Relaxed structures: WMoO6

In a sheet of WMoO6, every Mo atom was replaced by Cr, Te or Re. Each began in the structure of WMoO6, and the atoms and the in-plane lattice relaxed within its symmetry.

A sheet of WCrO6, relaxed in PBE (VASP):
8
Lattice="0 3.5851 0 -3.9007 0 0 0 0 19.2969" pbc="T T F"
O -3.769 1.793 6.603
Cr -3.554 1.793 8.163
O -1.964 1.793 8.371
O -0.025 0 8.638
O -3.895 1.793 10.482
O -2.041 0 10.901
W -0.237 0 11.113
O -0.117 0 12.819

A sheet of WTeO6, relaxed in PBE (VASP):
8
Lattice="0 3.7529 0 -3.7811 0 0 0 0 19.3908" pbc="T T F"
O 0 1.876 6.173
Te 0 1.876 7.959
O -1.891 1.876 8.538
O 0 0 8.72
O 0 1.876 10.787
O -1.891 0 11.001
W 0 0 11.291
O 0 0 12.996

A sheet of WReO6, relaxed in PBE (VASP):
8
Lattice="0 3.7587 0 -3.7934 0 0 0 0 19.3746" pbc="T T F"
O 0 1.879 6.521
Re 0 1.879 8.229
O -1.897 1.879 8.368
O 0 0 8.704
O 0 1.879 10.573
O -1.897 0 10.916
W 0 0 11.192
O 0 0 12.896

A sheet of WCrO6, held on the lattice of WMoO6, relaxed in PBE (VASP) (doubtful):
8
Lattice="0 3.7237 0 -3.852 0 0 0 0 19.3216" pbc="T T F"
O -3.75 1.862 6.688
Cr -3.528 1.862 8.247
O -1.936 1.862 8.449
O -0.009 0 8.684
O -0.025 1.862 10.495
O -2.014 0 10.824
W -0.193 0 11.045
O -0.101 0 12.754
